Relaxed structures: Fe7Co

In Fe7Co, a fraction x of the Co atoms was replaced by Ni. Every composition used one cell of 16 atoms with 2 of these sites, and the atoms and the lattice relaxed.

Fe7Co (P4/mmm), spin-polarized, relaxed in PBEsol (VASP):
{"group": "P4/mmm", "cell": {"a": 3.952, "c": 5.6}, "sites": [["Co", "1d", 0.5, 0.5, 0.5], ["Fe", "1a", 0, 0, 0], ["Fe", "1b", 0, 0, 0.5], ["Fe", "1c", 0.5, 0.5, 0], ["Fe", "4i", 0, 0.5, 0.2507]]}

Fe7Co (P4/mmm), spin-polarized, relaxed in vdW-DF2 (VASP):
{"group": "P4/mmm", "cell": {"a": 4.097, "c": 5.807}, "sites": [["Co", "1d", 0.5, 0.5, 0.5], ["Fe", "1a", 0, 0, 0], ["Fe", "1b", 0, 0, 0.5], ["Fe", "1c", 0.5, 0.5, 0], ["Fe", "4i", 0, 0.5, 0.2511]]}

Fe7Co (P4/mmm), spin-polarized, relaxed in rSCAN (VASP):
{"group": "P4/mmm", "cell": {"a": 4.01, "c": 5.719}, "sites": [["Co", "1d", 0.5, 0.5, 0.5], ["Fe", "1a", 0, 0, 0], ["Fe", "1b", 0, 0, 0.5], ["Fe", "1c", 0.5, 0.5, 0], ["Fe", "4i", 0, 0.5, 0.2542]]}

Fe14CoNi (I4/mmm), spin-polarized, relaxed in vdW-DF2 (VASP):
{"group": "I4/mmm", "cell": {"a": 5.813, "c": 11.638}, "sites": [["Co", "2a", 0, 0, 0], ["Fe", "4c", 0, 0.5, 0], ["Fe", "4d", 0, 0.5, 0.25], ["Fe", "4e", 0, 0, 0.2516], ["Fe", "16m", 0.2479, 0.2479, 0.1251], ["Ni", "2b", 0, 0, 0.5]]}

Fe14CoNi (I4/mmm), spin-polarized, relaxed in rSCAN (VASP):
{"group": "I4/mmm", "cell": {"a": 5.681, "c": 11.407}, "sites": [["Co", "2a", 0, 0, 0], ["Fe", "4c", 0, 0.5, 0], ["Fe", "4d", 0, 0.5, 0.25], ["Fe", "4e", 0, 0, 0.2515], ["Fe", "16m", 0.248, 0.248, 0.1238], ["Ni", "2b", 0, 0, 0.5]]}

Fe7Ni (P4/mmm), spin-polarized, relaxed in PBEsol (VASP):
{"group": "P4/mmm", "cell": {"a": 3.96, "c": 5.617}, "sites": [["Fe", "1a", 0, 0, 0], ["Fe", "1b", 0, 0, 0.5], ["Fe", "1c", 0.5, 0.5, 0], ["Fe", "4i", 0, 0.5, 0.2482], ["Ni", "1d", 0.5, 0.5, 0.5]]}

Fe7Ni (P4/mmm), spin-polarized, relaxed in vdW-DF2 (VASP):
{"group": "P4/mmm", "cell": {"a": 4.118, "c": 5.824}, "sites": [["Fe", "1a", 0, 0, 0], ["Fe", "1b", 0, 0, 0.5], ["Fe", "1c", 0.5, 0.5, 0], ["Fe", "4i", 0, 0.5, 0.2484], ["Ni", "1d", 0.5, 0.5, 0.5]]}
